Relaxed structures: PtNi2Cu3

Films of PtNi2Cu3 with (010) faces were cut to different thicknesses. Each has the bulk's composition, and bare surfaces. Indices refer to the conventional cell of the ordered crystal (Cm). The in-plane lattice was held at the bulk's, and all atoms relaxed.

PtNi2Cu3 (Cm), relaxed in r2SCAN:
{"group": "Cm", "cell": {"a": 10.845, "b": 2.617, "c": 5.149, "beta": 103.66}, "sites": [["Cu", "2a", 0.3358, 0, 0.1787], ["Cu", "2a", 0.3382, 0, 0.6582], ["Cu", "2a", 0.4955, 0.5, 0.0068], ["Ni", "2a", 0.0002, 0, 0.4924], ["Ni", "2a", 0.1642, 0.5, 0.3323], ["Pt", "2a", 0.1662, 0.5, 0.8316]]}

The (010) surface of PtNi2Cu3 (Cm), 3.9 Å film, spin-polarized, relaxed in PBEsol:
18
Lattice="5.1279 0 0 -2.5538 10.5118 0 0 0 15.6044" pbc="T T F"
Pt -1.273 8.803 6.471
Cu 1.325 1.681 6.574
Cu 3.798 1.693 6.567
Cu 3.826 5.292 6.591
Ni 1.291 8.802 6.63
Ni 1.321 5.262 6.68
Cu 5.108 0.042 7.802
Pt -0.009 3.461 7.802
Ni 2.567 3.489 7.802
Cu 0.024 7.019 7.802
Cu 2.561 7.034 7.802
Ni 0.036 10.499 7.802
Ni 1.321 5.262 8.924
Cu 1.325 1.681 9.03
Cu 3.798 1.693 9.037
Cu 3.826 5.292 9.014
Ni 1.291 8.802 8.975
Pt -1.273 8.803 9.133

The (010) surface of PtNi2Cu3 (Cm), 3.9 Å film, spin-polarized, relaxed in r2SCAN (doubtful):
18
Lattice="5.1491 0.001 0 -2.5623 10.5375 0 0 0 15.6044" pbc="T T F"
Cu 3.806 1.701 6.549
Pt -1.275 8.826 6.489
Cu 1.331 1.699 6.557
Cu 3.843 5.296 6.582
Ni 1.297 8.836 6.631
Ni 1.334 5.253 6.673
Ni 2.601 0.007 7.802
Cu -0.018 0.071 7.802
Pt -0.017 3.464 7.802
Ni 2.578 3.495 7.802
Cu 0.03 7.014 7.802
Cu 2.574 7.035 7.802
Ni 1.334 5.253 8.931
Cu 1.331 1.699 9.047
Cu 3.843 5.296 9.022
Ni 1.297 8.836 8.974
Cu 3.806 1.701 9.056
Pt -1.275 8.826 9.116

The (010) surface of PtNi2Cu3 (Cm), 5.2 Å film, spin-polarized, relaxed in PBEsol:
24
Lattice="5.1279 0 0 -2.5538 10.5118 0 0 0 16.9066" pbc="T T F"
Cu 3.826 5.177 6.391
Ni 1.313 5.168 6.471
Pt -1.276 9.18 6.575
Cu 1.32 1.409 6.673
Cu 3.802 1.441 6.68
Ni 1.292 9.112 6.764
Cu 0.028 7.107 7.475
Cu 2.552 7.113 7.482
Pt 0.008 3.337 7.595
Ni 2.561 3.374 7.705
Ni 2.596 0.044 8.192
Cu -0.022 0.098 8.186
Ni 1.319 5.3 8.715
Cu -1.299 5.353 8.72
Ni 1.284 8.63 9.201
Pt -1.269 8.593 9.312
Cu 1.304 1.851 9.432
Cu 3.828 1.857 9.425
Ni 2.569 3.857 10.143
Cu 0.043 6.665 10.233
Cu 2.525 6.697 10.226
Pt 0 3.924 10.332
Ni 0.036 10.423 10.435
Cu 2.549 10.433 10.516

The (010) surface of PtNi2Cu3 (Cm), 5.2 Å film, spin-polarized, relaxed in r2SCAN (doubtful):
24
Lattice="5.1491 0.001 0 -2.5623 10.5375 0 0 0 16.9066" pbc="T T F"
Cu 3.846 5.207 6.389
Ni 1.324 5.183 6.484
Cu 1.323 1.405 6.646
Pt -1.286 9.186 6.564
Cu 3.817 1.436 6.657
Ni 1.294 9.139 6.743
Cu 0.027 7.125 7.483
Cu 2.568 7.132 7.49
Pt 0.006 3.341 7.559
Ni 2.579 3.387 7.715
Cu -0.016 0.101 8.177
Ni 2.599 0.051 8.173
Ni 1.318 5.32 8.733
Cu -1.297 5.37 8.729
Ni 1.298 8.656 9.191
Pt -1.275 8.61 9.348
Cu 1.308 1.856 9.424
Cu 3.849 1.863 9.416
Ni 2.576 3.871 10.164
Cu 2.536 6.705 10.249
Pt -0.005 3.917 10.343
Cu 0.042 6.674 10.261
Ni 0.043 10.452 10.423
Cu 2.565 10.476 10.517

The (010) surface of PtNi2Cu3 (Cm), 6.5 Å film, spin-polarized, relaxed in PBEsol:
30
Lattice="5.1279 0 0 -2.5538 10.5118 0 0 0 18.2089" pbc="T T F"
Pt -1.278 8.786 6.529
Cu 1.332 1.666 6.578
Cu 3.79 1.696 6.565
Cu 3.82 5.316 6.602
Ni 1.337 5.265 6.707
Ni 1.286 8.801 6.702
Pt -0.001 3.474 7.677
Ni 2.6 0.022 7.814
Cu 5.095 0.074 7.797
Ni 2.563 3.502 7.758
Cu 0.046 6.97 7.807
Cu 2.535 6.99 7.816
Cu 1.327 1.751 9.104
Cu 3.799 1.755 9.104
Ni 1.315 5.207 9.104
Cu 3.822 5.231 9.104
Pt -1.269 8.785 9.104
Ni 1.295 8.802 9.104
Ni 2.6 0.022 10.395
Cu 5.095 0.074 10.412
Cu 0.046 6.97 10.402
Cu 2.535 6.99 10.393
Pt -0.001 3.474 10.532
Ni 2.563 3.502 10.451
Ni 1.337 5.265 11.502
Ni 1.286 8.801 11.507
Cu 1.332 1.666 11.631
Cu 3.79 1.696 11.644
Cu 3.82 5.316 11.607
Pt -1.278 8.786 11.68

The (010) surface of PtNi2Cu3 (Cm), 6.5 Å film, spin-polarized, relaxed in r2SCAN (doubtful):
30
Lattice="5.1491 0.001 0 -2.5623 10.5375 0 0 0 18.2089" pbc="T T F"
Pt -1.281 8.8 6.514
Cu 1.338 1.674 6.574
Cu 3.8 1.697 6.562
Cu 3.841 5.34 6.584
Ni 1.347 5.264 6.677
Ni 1.292 8.838 6.676
Pt -0.012 3.488 7.67
Ni 2.612 0.011 7.8
Cu 5.12 0.074 7.798
Ni 2.567 3.529 7.754
Cu 0.054 6.988 7.797
Cu 2.546 7.004 7.798
Cu 3.808 1.75 9.104
Cu 1.329 1.757 9.104
Ni 1.337 5.213 9.104
Cu 3.85 5.268 9.104
Pt -1.275 8.797 9.104
Ni 1.302 8.809 9.104
Ni 2.612 0.011 10.409
Cu 5.12 0.074 10.411
Cu 0.054 6.988 10.412
Cu 2.546 7.004 10.411
Pt -0.012 3.488 10.538
Ni 2.567 3.529 10.455
Ni 1.347 5.264 11.532
Ni 1.292 8.838 11.533
Cu 1.338 1.674 11.635
Cu 3.8 1.697 11.647
Cu 3.841 5.34 11.625
Pt -1.281 8.8 11.695

The (010) surface of PtNi2Cu3 (Cm), 7.8 Å film, spin-polarized, relaxed in PBEsol:
36
Lattice="5.1279 0 0 -2.5538 10.5118 0 0 0 19.5111" pbc="T T F"
Pt -1.281 8.852 6.511
Cu 1.332 1.62 6.615
Cu 3.792 1.658 6.604
Cu 3.818 5.292 6.596
Ni 1.328 5.256 6.687
Ni 1.285 8.849 6.703
Pt 0.005 3.457 7.684
Ni 2.563 3.488 7.783
Cu 0.04 7.008 7.758
Cu 2.538 7.026 7.771
Cu 5.095 0.057 7.862
Ni 0.049 10.51 7.891
Ni 1.324 5.252 9.048
Cu 1.335 1.708 9.146
Cu 3.797 1.722 9.14
Cu 3.819 5.291 9.064
Pt -1.27 8.767 9.138
Ni 1.29 8.795 9.142
Cu 5.096 0.035 10.447
Pt 0.007 3.511 10.373
Ni 2.567 3.539 10.369
Cu 0.058 6.963 10.365
Cu 2.521 6.978 10.371
Ni 0.047 10.508 10.463
Ni 1.325 5.255 11.62
Cu 3.818 5.313 11.649
Cu 3.815 1.77 11.74
Ni 1.286 8.744 11.728
Cu 1.317 1.752 11.753
Pt -1.272 8.713 11.827
Ni 2.605 0 12.824
Ni 2.562 3.593 12.808
Cu 5.094 0.036 12.915
Cu 0.055 6.876 12.896
Cu 2.515 6.913 12.907
Pt -0.004 3.597 13

The (010) surface of PtNi2Cu3 (Cm), 7.8 Å film, spin-polarized, relaxed in r2SCAN (doubtful):
36
Lattice="5.1491 0.001 0 -2.5623 10.5375 0 0 0 19.5111" pbc="T T F"
Pt -1.288 8.872 6.483
Cu 1.338 1.639 6.595
Cu 3.805 1.668 6.585
Cu 3.846 5.296 6.583
Ni 1.347 5.242 6.674
Ni 1.286 8.886 6.686
Pt -0.004 3.455 7.698
Cu 0.042 7.021 7.739
Cu 2.555 7.036 7.746
Cu 5.123 0.075 7.848
Ni 2.572 3.502 7.762
Ni 2.613 0.007 7.864
Ni 1.33 5.26 9.031
Cu 3.836 5.305 9.065
Pt -1.277 8.789 9.114
Ni 1.292 8.823 9.113
Cu 1.345 1.714 9.158
Cu 3.807 1.72 9.15
Cu 5.117 0.036 10.446
Pt 0.004 3.521 10.397
Ni 2.574 3.554 10.398
Cu 0.064 6.983 10.353
Cu 2.526 6.988 10.361
Ni 0.049 10.529 10.481
Ni 1.332 5.275 11.647
Cu 3.842 5.344 11.663
Ni 1.29 8.771 11.749
Cu 1.323 1.752 11.772
Cu 3.836 1.767 11.765
Pt -1.285 8.724 11.813
Ni 2.567 3.617 12.825
Ni 0.066 10.51 12.837
Cu 5.127 0.028 12.928
Cu 0.057 6.908 12.916
Cu 2.524 6.937 12.926
Pt -0.007 3.603 13.028
